Computed properties of BiSbSe2Cl2 (P21/m)

This crystal was derived from BiSbSe2I2 (P21/m; itself made from SbSeI by substitution) by replacing I by Cl.

The geometry is from PBE+D3(BJ) (VASP, 450 eV cutoff) under symmetry constraints. Single-point runs followed with the hybrid HSE06 (VASP) and GLLB-SC (GPAW).

Computing times, on virtual CPUs of a shared server
Method | k-points | One run
PBE+D3(BJ) (VASP) | 3×6×2 | not given
GLLB-SC (GPAW) | 3×6×2 | 3.7 min on 2 CPUs
HSE06 (VASP) | 2×3×1 | not given
One run is the wall time to compute the 12-atom cell from scratch, at fixed geometry with those k-points, plus any analysis of its bands, orbitals and charges, which differs between methods.

The cell's proportions changed by 25% as it relaxed. The HSE06 k-mesh misses a band edge, which was reached by a step of 0.62 eV along the PBE+D3(BJ) bands. Spin-orbit coupling is left out of the properties listed below, though the crystal holds Bi. In PBE+D3(BJ), the conduction edge lies off the points of symmetry and was only roughly located, which at times puts the electron mass 10% or more off.

The crystal is monoclinic (P21/m). Its primitive cell in POSCAR format:
BiSbSe2Cl2
1.0
7.3209 0 -0.0132
0 3.9789 0
-0.014 0 11.1637
Se Sb Cl Bi
4 2 4 2
Direct
0.7915 0.75 0.0374
0.2085 0.25 0.9626
0.7184 0.25 0.5416
0.2816 0.75 0.4584
0.1304 0.75 0.1273
0.8696 0.25 0.8727
0.0369 0.75 0.7243
0.9631 0.25 0.2757
0.5332 0.75 0.7877
0.4668 0.25 0.2123
0.6341 0.75 0.3694
0.3659 0.25 0.6306

Property | Method and value
Band gap (eV) | PBE+D3(BJ) gives 1.39, HSE06 gives 2.09, GLLB-SC gives 2.44
Formation energy (eV/atom) | PBE+D3(BJ) gives −0.653
Volume per atom (Å³) | PBE+D3(BJ) gives 27.10
Harmonic-mean electron mass (m_e) | PBE+D3(BJ) gives 0.308

In PBE+D3(BJ) the gap is indirect; the valence edge is mainly Se p; the conduction edge is mainly Sb p and Bi p.